Relaxed structures: SrCa5

In SrCa5, a fraction x of the Sr atoms was replaced by Ba. Every composition used one cell of 18 atoms with 3 of these sites, and the atoms and the lattice relaxed.

SrCa5 (C2/m), relaxed in r2SCAN:
{"group": "C2/m", "cell": {"a": 6.927, "b": 11.981, "c": 6.923, "beta": 109.36}, "sites": [["Ca", "2a", 0, 0, 0], ["Ca", "4g", 0, 0.329, 0], ["Ca", "4h", 0, 0.167, 0.5], ["Sr", "2d", 0, 0.5, 0.5]]}

BaSr2Ca15 (C2/m), relaxed in PBE:
{"group": "C2/m", "cell": {"a": 13.181, "b": 11.922, "c": 11.266, "beta": 115.21}, "sites": [["Ba", "2a", 0, 0, 0], ["Ca", "2c", 0, 0, 0.5], ["Ca", "4g", 0, 0.3349, 0], ["Ca", "4h", 0, 0.3296, 0.5], ["Ca", "4i", 0.1649, 0.5, 0.8321], ["Ca", "8j", 0.1669, 0.1675, 0.3357], ["Ca", "8j", 0.1684, 0.1718, 0.8321], ["Sr", "4i", 0.167, 0.5, 0.3336]]}

Ba2SrCa15 (C2/m), relaxed in PBE:
{"group": "C2/m", "cell": {"a": 13.234, "b": 11.966, "c": 11.275, "beta": 115.15}, "sites": [["Ba", "4i", 0.166, 0, 0.8333], ["Ca", "2b", 0, 0.5, 0], ["Ca", "4g", 0, 0.1734, 0], ["Ca", "4h", 0, 0.1684, 0.5], ["Ca", "4i", 0.1684, 0, 0.3346], ["Ca", "8j", 0.1649, 0.3283, 0.3345], ["Ca", "8j", 0.1665, 0.334, 0.8309], ["Sr", "2d", 0, 0.5, 0.5]]}

BaCa5 (C2/m), relaxed in r2SCAN:
{"group": "C2/m", "cell": {"a": 6.954, "b": 12.139, "c": 6.957, "beta": 108.55}, "sites": [["Ba", "2d", 0, 0.5, 0.5], ["Ca", "2a", 0, 0, 0], ["Ca", "4g", 0, 0.3256, 0], ["Ca", "4h", 0, 0.1672, 0.5]]}
